Computed properties of MgAlInS4 (Imma)

This crystal was derived from MgIn2S4 (Fd-3m) by replacing 50% of the In by Al in an ordered pattern.

The DFT code relaxed the cell in PBE, with the DFT code's soft PAW datasets, plane waves to 420 eV, Gaussian smearing of 0.02 eV. That geometry also served for the hybrid HSE06. A copy was also relaxed with the machine-learned potential PET-OMAD-S.

The formation energy's elemental references include the S8 molecule.

The crystal is orthorhombic (Imma). Its primitive cell in fractional coordinates:
a, b, c = 7.529, 7.485, 7.485 Å; α, β, γ = 59.07°, 59.8°, 59.8°
Mg 0.5006 0.4994 0.4994
Mg 0.7494 0.7506 0.7506
S 0.3443 0.8767 0.8767
S 0.3477 0.3733 0.3733
S 0.9057 0.3733 0.3733
S 0.8951 0.8623 0.3475
S 0.9023 0.8767 0.8767
S 0.3549 0.9025 0.3877
S 0.3549 0.3877 0.9025
S 0.8951 0.3475 0.8623
In 0.125 0.125 0.125
In 0.625 0.125 0.125
Al 0.125 0.125 0.625
Al 0.125 0.625 0.125

Band gap (eV): PBE gives 1.68, HSE06 gives 2.59
Formation energy (eV/atom): PBE gives −0.994, PET-OMAD-S gives −1.029
Volume per atom (Å³): PBE gives 21.09, PET-OMAD-S gives 20.42
Mean static permittivity: PBE gives 12.0
Bulk modulus (GPa): PBE gives 71, PET-OMAD-S gives 73
Harmonic-mean electron mass (m_e): PBE gives 0.370

In PBE the gap is direct; the valence edge is mainly S p; the conduction edge is mainly In s and S p.

At 0 K, PBE finds no imaginary vibration at the zone centre. Its PBE energy of mixing from MgIn2S4 and MgAl2S4 in the Fd-3m structure is +18 meV/atom.

Computing times, on virtual CPUs of a shared Intel Xeon (Granite Rapids) server
Method | k-points | One run
PBE | 4×4×4 | 67 s on 1 CPU
r2SCAN | 4×4×4 | 44 s on 1 CPU
HSE06 | 2×2×2 | 2.2 min on 1 CPU
PET-OMAD-S | n/a | under 1 s on 1 CPU
One run is the wall time to compute the 14-atom cell from scratch, at fixed geometry with those k-points, plus any analysis of its bands, orbitals and charges, which differs between methods.